Relaxed structures: Hf2Te3

In Hf2Te3, one Te atom in 18 was replaced by P, Se or Br. All runs used one cell of 30 atoms, in which the atoms and the lattice relaxed.

P substituting for Te in Hf2Te3 (R-3), 1 in 18, relaxed in r2SCAN:
30
Lattice="-3.485 -6.0622 0.0304 3.4875 -6.0636 -0.0178 -0.1414 -0.0211 19.7482" pbc="T T T"
Hf -3.45 -6.07 0.04
Te -1.164 -10.04 1.601
Te -1.024 -6.054 1.596
Te -1.15 -2.111 1.593
Hf -3.428 -6.073 3.225
Hf 0.059 -8.077 3.333
Hf 0.065 -4.044 3.443
Te -2.225 -8.009 5.083
Te 1.285 -6.125 5.054
Te -2.337 -4.055 5.054
Hf 0.123 -4.041 6.706
Te 2.149 -8.053 8.145
Te -1.317 -6.107 8.167
P 2.154 -4.003 8.314
Hf 3.234 -5.842 9.719
Hf 0.023 -4.035 9.77
Hf -0.242 -8.282 9.896
Te 1.041 -6.071 11.539
Te 0.912 -1.928 11.538
Te -2.363 -4.119 11.589
Hf -0.157 -8.13 13.13
Te -1.355 -6.026 14.729
Te 2.148 -4.161 14.689
Te -1.213 -2.046 14.728
Hf -0.131 -8.109 16.323
Hf -0.13 -4.083 16.448
Hf 3.354 -6.094 16.549
Te 1.074 -10.053 18.177
Te -2.392 -8.184 18.198
Te 0.955 -6.105 18.18

P substituting for Te in Hf2Te3 (R-3), 1 in 18, relaxed in PBEsol:
30
Lattice="-3.4016 -5.917 0.0301 3.4004 -5.9164 -0.0183 -0.1388 -0.0195 19.6954" pbc="T T T"
Hf -3.37 -5.923 0.039
Te -1.161 -9.779 1.565
Te -0.974 -5.901 1.556
Te -1.131 -2.087 1.551
Hf -3.345 -5.932 3.215
Hf 0.056 -7.883 3.323
Hf 0.052 -3.946 3.437
Te -2.166 -7.79 5.106
Te 1.272 -5.997 5.076
Te -2.311 -3.969 5.083
Hf 0.119 -3.945 6.679
Te 2.069 -7.836 8.077
Te -1.294 -5.992 8.1
P 2.13 -3.897 8.261
Hf 3.172 -5.725 9.704
Hf 0.006 -3.935 9.73
Hf -0.224 -8.059 9.879
Te 1.019 -5.89 11.545
Te 0.856 -1.887 11.538
Te -2.279 -4.036 11.59
Hf -0.159 -7.931 13.092
Te 2.086 -4.089 14.61
Te -1.342 -5.86 14.656
Te -1.161 -1.985 14.653
Hf -0.134 -7.921 16.281
Hf -0.125 -3.976 16.405
Hf 3.269 -5.944 16.506
Te 1.054 -9.782 18.165
Te -2.315 -8.006 18.19
Te 0.899 -5.965 18.164

Se substituting for Te in Hf2Te3 (R-3), 1 in 18, relaxed in r2SCAN:
30
Lattice="-3.4855 -6.0581 0.0171 3.4896 -6.0605 -0.012 -0.0854 -0.0086 19.7621" pbc="T T T"
Hf -3.464 -6.06 0.025
Te -1.183 -10.03 1.598
Te -1.042 -6.049 1.591
Te -1.167 -2.106 1.587
Hf -3.451 -6.066 3.211
Hf 0.043 -8.072 3.322
Hf 0.032 -4.04 3.443
Te 1.114 -10.111 5.045
Te -2.247 -8 5.067
Te 1.26 -6.123 5.053
Hf 0.057 -4.036 6.642
Te 2.196 -8.021 8.131
Te -1.267 -6.13 8.145
Se 2.26 -4.032 8.275
Hf 3.367 -5.958 9.796
Hf -0.025 -4.032 9.754
Hf -0.124 -8.175 9.952
Te 1.106 -6.02 11.558
Te -2.332 -4.118 11.597
Te 0.974 -1.98 11.559
Hf -0.091 -8.098 13.145
Te -1.296 -6.002 14.735
Te 2.208 -4.136 14.711
Te -1.157 -2.023 14.733
Hf -0.076 -8.089 16.338
Hf -0.074 -4.053 16.461
Hf 3.411 -6.074 16.569
Te 1.127 -10.028 18.189
Te -2.34 -8.159 18.205
Te 1.004 -6.082 18.191

Se substituting for Te in Hf2Te3 (R-3), 1 in 18, relaxed in PBEsol:
30
Lattice="-3.4018 -5.9149 0.0172 3.4047 -5.9166 -0.0122 -0.0844 -0.0084 19.7035" pbc="T T T"
Hf -3.381 -5.916 0.024
Te -0.988 -5.896 1.55
Te -1.146 -2.084 1.545
Te -1.176 -9.773 1.556
Hf -3.367 -5.925 3.197
Hf 0.04 -7.881 3.311
Hf 0.029 -3.942 3.436
Te 1.06 -9.88 5.066
Te -2.187 -7.781 5.087
Te 1.25 -5.999 5.071
Hf 0.06 -3.941 6.623
Te 2.118 -7.812 8.069
Te -1.244 -6.012 8.083
Se -1.172 -9.84 8.232
Hf -0.026 -3.935 9.72
Hf 3.288 -5.822 9.769
Hf -0.123 -7.978 9.924
Te 1.085 -5.85 11.563
Te -2.255 -4.038 11.598
Te 0.92 -1.939 11.563
Hf -0.091 -7.905 13.11
Te 2.146 -4.068 14.63
Te -1.287 -5.84 14.656
Te -1.103 -1.967 14.655
Hf -0.079 -7.9 16.288
Hf -0.072 -3.957 16.413
Hf 3.327 -5.928 16.523
Te 1.105 -9.762 18.172
Te -2.265 -7.987 18.189
Te 0.949 -5.948 18.173

Br substituting for Te in Hf2Te3 (R-3), 1 in 18, relaxed in r2SCAN:
30
Lattice="-3.4794 -6.0706 -0.0111 3.4935 -6.0788 -0.0215 -0.0308 0.0553 19.7919" pbc="T T T"
Hf -3.464 -6.064 -0.008
Te -1.182 -10.056 1.561
Te -1.046 -6.063 1.567
Te -1.177 -2.102 1.573
Hf -3.459 -6.08 3.179
Hf 0.033 -8.1 3.288
Hf 0.003 -4.049 3.419
Te 1.084 -10.143 5.02
Te -2.258 -8.036 5.024
Te 1.24 -6.138 5.023
Hf -0.015 -4.062 6.584
Te 2.276 -7.993 8.06
Te -1.215 -6.204 8.083
Br 2.246 -4.043 8.353
Hf -0.307 -4.061 9.768
Hf 0.049 -0.088 9.894
Hf 0.168 -7.943 9.994
Te 1.096 -2.078 11.532
Te 1.095 -10.181 11.6
Te 1.198 -5.876 11.595
Hf 0.002 -8.013 13.148
Te -1.223 -5.936 14.734
Te -1.087 -1.944 14.747
Te 2.281 -4.057 14.752
Hf -0.014 -8.035 16.347
Hf -0.012 -3.978 16.476
Hf -3.489 -6.002 16.596
Te 1.191 -9.98 18.192
Te -2.283 -8.101 18.204
Te 1.064 -6.024 18.195

Br substituting for Te in Hf2Te3 (R-3), 1 in 18, relaxed in PBEsol:
30
Lattice="-3.4015 -5.9279 -0.0069 3.4096 -5.9326 -0.0221 -0.0438 0.0484 19.7158" pbc="T T T"
Hf -3.381 -5.922 -0.006
Te -1.171 -9.795 1.521
Te -0.989 -5.908 1.522
Te -1.152 -2.082 1.528
Hf -3.37 -5.942 3.161
Hf 0.036 -7.898 3.276
Hf 0.011 -3.951 3.41
Te 1.042 -9.911 5.027
Te -2.194 -7.818 5.045
Te 1.241 -6.007 5.039
Hf 0 -3.964 6.568
Te 2.166 -7.794 7.995
Te -1.22 -6.075 8.013
Br 2.202 -3.931 8.332
Hf -0.298 -3.967 9.727
Hf 0.029 -0.099 9.848
Hf 0.107 -7.763 9.96
Te 1.014 -2.044 11.544
Te 1.162 -5.722 11.579
Te -2.34 -4.034 11.613
Hf -0.019 -7.828 13.101
Te -1.232 -5.779 14.643
Te 2.207 -3.993 14.657
Te -1.046 -1.894 14.653
Hf -0.025 -7.848 16.278
Hf -0.025 -3.889 16.412
Hf -3.424 -5.866 16.541
Te 1.156 -9.718 18.158
Te -2.22 -7.936 18.172
Te 0.998 -5.893 18.161
